Tetragonal TlFeNbO4 from first principles

The starting structure is that of LiMnNbO4 (P4322), with Mn replaced by Fe, and Li replaced by Tl.

Method
VASP relaxed the atoms and the lattice in PBE+U, with PBE PAW potentials (O, Fe_pv, Nb_pv, Tl_d), a 520 eV cutoff, Gaussian smearing of 0.05 eV, U = 5.3 eV on Fe d and 4×4×3 k-points along the computed cell's own vectors. r2SCAN was run once at that geometry, with no U, from the same starting spins. The spins are collinear and spin–orbit coupling is left out, so no moment has an orbital part. An atom's moment is the part within a sphere round it, so the atoms' moments needn't add up to the cell's. In a test, such moments on V to Ni lay typically 0.2 to 0.4 μB from measured ordered moments. In a test, a search of spin orders like the one below ended with antiparallel spins for three in four known antiferromagnets, and with parallel ones for seven in eight ferromagnets.

Computing times, on virtual CPUs of a shared server
Method | k-points | Work | Runs | Total CPU time
PBE+U (VASP) | 4×4×3 | 1 cell of 28 atoms, relaxed | 4 | 7 h
r2SCAN (VASP) | 4×4×3 | 1 cell of 28 atoms, fixed geometry | 1 | 1.9 h
A total includes any relaxation, mostly from another method's geometry, and further runs for band edges, spin states, other properties or references, whose cells and meshes can differ.

The PBE+U formation energy is against the pure elements, each relaxed by the same method but with no U on Fe. It includes the fitted corrections of Wang et al. (2021) that the Materials Project uses: −0.687 eV for each O and −2.256 eV for each Fe. In a test on known compounds, such values lay typically 0.05 eV per atom from measured enthalpies, and over 0.18 in one case of ten. It doesn't show whether the crystal is stable against other compounds.

Structure
The crystal is tetragonal, P4322 (No. 95), with a = 6.746 Å, c = 9.237 Å. These and the sites are of the conventional cell, and the computed one has 28 atoms.

Element | Site | Position | Spin moment in PBE+U (μB) | Spin moment in r2SCAN (μB)
O | 8d | 0.3010, 0.0239, 0.0473 | 0.01 | 0.03
O | 8d | 0.4724, 0.2953, 0.2776 | 0.04 | 0.07
Fe | 4b | 1/2, 0.7500, 0 | 3.76 | 3.66
Nb | 4c | 0.2771, 0.2771, 0.1250 | 0.05 | 0.06
Tl | 4a | 0, 0.7489, 0 | 0.00 | −0.01

Results
Property | Method and value
Net spin moment of the 28-atom cell | PBE+U gives 16.00 μB, r2SCAN gives 16.00 μB
Formation energy | PBE+U gives −2.087 eV/atom
Volume | PBE+U gives 15.01 Å³ per atom

In PBE+U the state given has parallel spins, and a gap at the computed k-points. Its spins started with sizes of 5 μB on Fe and 0.6 μB on Nb. The crystal was first relaxed from a start with parallel spins, and two other patterns of signs were then tried at that geometry. The first state is the one given. The nearest other had antiparallel spins that don't cancel, with a net moment of 8.00 μB for this cell, and lay within 1 meV per atom of Fe of it, above or below. So small a difference leaves the true order open. The relaxation kept the symmetry of the atoms and their starting spins. Any distortions of under 0.02 Å were then averaged out.